Relaxed structures: MgFeAlO4

In MgFeAlO4, one O atom in 16 (next to 2 Al, 1 Fe and 1 Mg) was replaced by N or Cl. All runs used one cell of 28 atoms, in which the atoms and the lattice relaxed.

N substituting for O (next to 2 Al, 1 Fe and 1 Mg) in MgFeAlO4 (Imma), 1 in 16, spin-polarized, relaxed in r2SCAN (VASP):
28
Lattice="-5.7828 0 0 0 -5.8268 -0.0006 0 0.0009 8.2202" pbc="T T T"
Mg 0 -5.815 0.008
O -4.388 -1.462 0.156
O -1.395 -1.462 0.156
Fe -2.891 -4.344 0.98
O 0 -0.16 2.048
O -2.891 -2.739 2.057
Al -4.323 -1.444 2.052
Al -1.46 -1.444 2.052
O -2.891 -0.14 2.057
N 0 -2.805 2.158
Fe 0 -4.384 3.121
O -4.287 -1.451 3.954
O -1.496 -1.451 3.954
Mg -2.891 -5.821 4.109
Mg -2.891 -2.923 4.1
O -4.289 -4.379 4.275
O -1.494 -4.379 4.275
Fe 0 -1.456 5.076
O -2.891 -5.679 6.164
O 0 -5.679 6.18
Al -4.338 -4.377 6.155
Al -1.445 -4.377 6.155
O -2.891 -3.067 6.156
O 0 -3.07 6.156
Fe -2.891 -1.462 7.242
O -4.382 -4.359 8.057
O -1.401 -4.359 8.057
Mg 0 -2.9 8.161

N substituting for O (next to 2 Al, 1 Fe and 1 Mg) in MgFeAlO4 (Imma), 1 in 16, spin-polarized, relaxed in PBEsol (VASP):
28
Lattice="-5.7882 0 0 0 -5.8116 -0.036 0 0.0509 8.216" pbc="T T T"
O -4.384 -1.479 0.152
O -1.404 -1.479 0.152
Fe -2.894 -4.326 0.951
O 0 -0.156 2.043
O -2.894 -0.133 2.048
N 0 -2.849 2.132
O -2.894 -2.73 2.055
Al -4.329 -1.443 2.063
Al -1.459 -1.443 2.063
Fe 0 -4.328 3.071
O -4.293 -1.396 3.962
O -1.495 -1.396 3.962
Mg -2.894 -5.754 4.052
Mg -2.894 -2.855 4.094
O -4.308 -4.299 4.208
O -1.481 -4.299 4.208
Fe 0 -1.41 5.074
O -2.894 -5.616 6.101
O 0 -5.617 6.131
Al -4.346 -4.317 6.124
Al -1.443 -4.317 6.124
O -2.894 -3.011 6.134
O 0 -3.02 6.148
Fe -2.894 -1.412 7.233
O -4.371 -4.329 8.02
O -1.417 -4.329 8.02
Mg 0 -2.891 8.194
Mg 0 0.037 8.215

Cl substituting for O (next to 2 Al, 1 Fe and 1 Mg) in MgFeAlO4 (Imma), 1 in 16, spin-polarized, relaxed in r2SCAN (VASP):
28
Lattice="-5.8448 0 0 0 -5.87 0.0028 0 -0.004 8.4004" pbc="T T T"
O -4.426 -1.449 0.163
O -1.418 -1.449 0.163
Fe -2.922 -4.273 0.937
Al -4.276 -1.319 2.045
Al -1.568 -1.319 2.045
O 0 -0.304 2.018
O -2.922 -2.653 2.09
O -2.922 -0.022 2.084
Cl 0 -3.181 2.191
Fe 0 -5.062 3.633
O -4.346 -1.371 3.961
O -1.499 -1.371 3.961
Mg -2.922 -2.904 4.185
Mg -2.922 -5.831 4.26
O -4.28 -4.384 4.469
O -1.565 -4.384 4.469
Fe 0 -1.53 5.171
O -2.922 -5.723 6.333
O 0 -5.721 6.285
Al -4.365 -4.399 6.309
Al -1.48 -4.399 6.309
O 0 -3.101 6.284
O -2.922 -3.039 6.305
Fe -2.922 -1.451 7.403
O -4.428 -4.375 8.187
O -1.417 -4.375 8.187
Mg 0 -2.882 8.23
Mg 0 -5.838 8.372
